Relaxed structures: Ga3BP4

The amount of Si in Ga3BP4 was varied, by putting it in place of one P atom (site 1 of 4) in cells of 32 and 8 atoms. In each cell the atoms and the lattice relaxed.

Si substituting for P (site 1 of 4) in Ga3BP4 (R3m), 6.25% Si, relaxed in PBE (VASP):
{"group": "R3m", "cell": {"a": 7.44, "c": 37.102}, "sites": [["B", "3a", 0, 0, 0.2482], ["B", "9b", 0.0019, 0.501, 0.2482], ["Ga", "3a", 0, 0, 0.5031], ["Ga", "3a", 0, 0, 0.7497], ["Ga", "3a", 0, 0, 0.9942], ["Ga", "9b", 0.0011, 0.5005, 0.5044], ["Ga", "9b", 0.0011, 0.5006, 0.9952], ["Ga", "9b", 0.1669, 0.3337, 0.083], ["P", "3a", 0, 0, 0.1953], ["P", "3a", 0, 0, 0.4403], ["P", "3a", 0, 0, 0.686], ["P", "9b", 0.0014, 0.5007, 0.6864], ["P", "9b", 0.003, 0.5015, 0.1954], ["P", "9b", 0.1667, 0.3335, 0.7741], ["P", "9b", 0.1684, 0.3368, 0.2643], ["Si", "3a", 0, 0, 0.9303]]}

Si substituting for P (site 1 of 4) in Ga3BP4 (R3m), 25% Si, relaxed in PBE (VASP):
8
Lattice="-3.7423 0 0 1.8712 -3.2409 0 1.8712 1.0803 12.3795" pbc="T T T"
P 0 -2.161 0.734
Ga 0 -2.161 3.091
P -1.871 -1.08 3.974
Ga 1.871 -1.08 6.331
P 0 0 7.289
B 0 0 9.228
Si 0 -2.161 9.76
Ga 0 -2.161 12.206
